Relaxed structures: Mo2CoNiSi2

Biaxial strain was applied to Mo2CoNiSi2 in the (0001) plane. Positive strain is tensile. Indices refer to the conventional cell of the ordered crystal (R-3m). The atoms and the rest of the lattice relaxed, so that the only stress is the imposed one.

Mo2CoNiSi2 (R-3m), -1% biaxial strain in the (0001) plane, relaxed in PBEsol (VASP):
{"group": "R-3m", "cell": {"a": 3.935, "c": 18.953}, "sites": [["Co", "3a", 0, 0, 0], ["Mo", "6c", 0, 0, 0.1261], ["Ni", "3b", 0, 0, 0.5], ["Si", "6c", 0, 0, 0.3741]]}

Mo2CoNiSi2 (R-3m), +1% biaxial strain in the (0001) plane, relaxed in PBEsol (VASP):
{"group": "R-3m", "cell": {"a": 4.014, "c": 18.495}, "sites": [["Co", "3a", 0, 0, 0], ["Mo", "6c", 0, 0, 0.1281], ["Ni", "3b", 0, 0, 0.5], ["Si", "6c", 0, 0, 0.3731]]}

Mo2CoNiSi2 (R-3m), +2% biaxial strain in the (0001) plane, relaxed in PBEsol (VASP):
{"group": "R-3m", "cell": {"a": 4.054, "c": 18.315}, "sites": [["Co", "3a", 0, 0, 0], ["Mo", "6c", 0, 0, 0.129], ["Ni", "3b", 0, 0, 0.5], ["Si", "6c", 0, 0, 0.3727]]}

Mo2CoNiSi2 (R-3m), +2% biaxial strain in the (0001) plane, other dimensions held, relaxed in PBEsol (VASP):
{"group": "R-3m", "cell": {"a": 4.054, "c": 18.703}, "sites": [["Co", "3a", 0, 0, 0], ["Mo", "6c", 0, 0, 0.1282], ["Ni", "3b", 0, 0, 0.5], ["Si", "6c", 0, 0, 0.3736]]}
